Computed properties of ScAlTe2 (P-3m1)

ScAlTe2 was built from ScTe (P63/mmc) by making a 4 + 4 superlattice of Sc and Al (0001) planes.

How was it computed?
Our DFT code relaxed the cell in r2SCAN, with our DFT code's soft PAW datasets, plane waves to 500 eV, Gaussian smearing of 0.1 eV. A copy was also relaxed with the hybrid HSE06 (our DFT code), PBEsol (our DFT code) and the machine-learned potential PET-OMat-S.

Computing times, on virtual CPUs of a shared AMD EPYC server
Method | k-points | One run
r2SCAN (our DFT code) | 9×9×1 | 63 s on 1 CPU
r2SCAN (VASP) | 9×9×1 | not given
PBEsol (our DFT code) | 9×9×1 | 30 s on 1 CPU
r2SCAN+D3(BJ)-ATM (our DFT code) | 9×9×1 | 34 s on 1 CPU
mBEEF (VASP) | 9×9×1 | not given
HSE06 (our DFT code) | 9×9×1 | 47 s on 8 CPUs
PET-OMat-S | n/a | under 1 s on 1 CPU
One run is the wall time to compute the 16-atom cell from scratch, at fixed geometry with those k-points, plus any analysis of its bands, orbitals and charges, which differs between methods.

HSE06 tends to make a metal's bands too wide and its moments too large, so a GGA is often nearer to measurement. The density of states is a broadened average over interpolated bands, and can be 20% or more from the value at the Fermi level itself.

What does the calculation predict?
Property | r2SCAN | HSE06 | PBEsol | PET-OMat-S
Formation energy (eV/atom) | −0.765 | −0.778 | −0.705 | −0.668
Volume per atom (Å³) | 25.92 | 25.84 | 24.70 | 26.07
Bulk modulus (GPa) | n/a | n/a | 54 | 44
Density of states within 0.4 eV of E_F (states/eV per atom) | 0.48 | 0.37 | 0.50 | n/a
Shear modulus (GPa) | n/a | n/a | 33 | 28
Debye temperature from elasticity (K) | n/a | n/a | 276 | 256

It has no band gap in r2SCAN, and the states at the Fermi level are mainly Sc d. It has none in HSE06 either.

What is known of its stability?
At 0 K, PBEsol finds no imaginary vibration at the zone centre.

Where are the atoms?
data_ScAlTe2
_symmetry_space_group_name_H-M 'P-3m1'
_symmetry_Int_Tables_number 164
_cell_length_a 4.115
_cell_length_b 4.115
_cell_length_c 28.278
_cell_angle_alpha 90
_cell_angle_beta 90
_cell_angle_gamma 120
loop_
_atom_site_label
_atom_site_fract_x
_atom_site_fract_y
_atom_site_fract_z
Al1 0.3333 0.6667 0.3157
Sc1 0.6667 0.3333 0.1841
Sc2 0.6667 0.3333 0.0595
Al2 0.3333 0.6667 0.4411
Te1 0 0 0
Te2 0 0 0.5
Te3 0 0 0.2461
Te4 0.3333 0.6667 0.1221
Te5 0.6667 0.3333 0.3802